Relaxed structures: Y2AlN3

Superlattices of Y2AlN3 and Y2GaN3 were built with (0001) interfaces. Each has n planes of Al and then n of Ga, and n was varied. Indices refer to the conventional cell of the ordered crystal (P-3m1). Each stands free: its atoms and lattice relaxed, so the two kinds of layer share one in-plane lattice. The two pure crystals are given unstrained, in the same structure.

Y4AlGaN6 (P-3m1), 2 + 2 superlattice, relaxed in PBE (Quantum ESPRESSO):
{"group": "P-3m1", "cell": {"a": 3.344, "c": 31.858}, "sites": [["Al", "2c", 0, 0, 0.3753], ["Ga", "2c", 0, 0, 0.1253], ["N", "1a", 0, 0, 0], ["N", "1b", 0, 0, 0.5], ["N", "2c", 0, 0, 0.2507], ["N", "2d", "1/3", "2/3", 0.1621], ["N", "2d", "1/3", "2/3", 0.4104], ["N", "2d", "1/3", "2/3", 0.6598], ["N", "2d", "1/3", "2/3", 0.9115], ["Y", "2d", "1/3", "2/3", 0.0454], ["Y", "2d", "1/3", "2/3", 0.296], ["Y", "2d", "1/3", "2/3", 0.5453], ["Y", "2d", "1/3", "2/3", 0.7947]]}
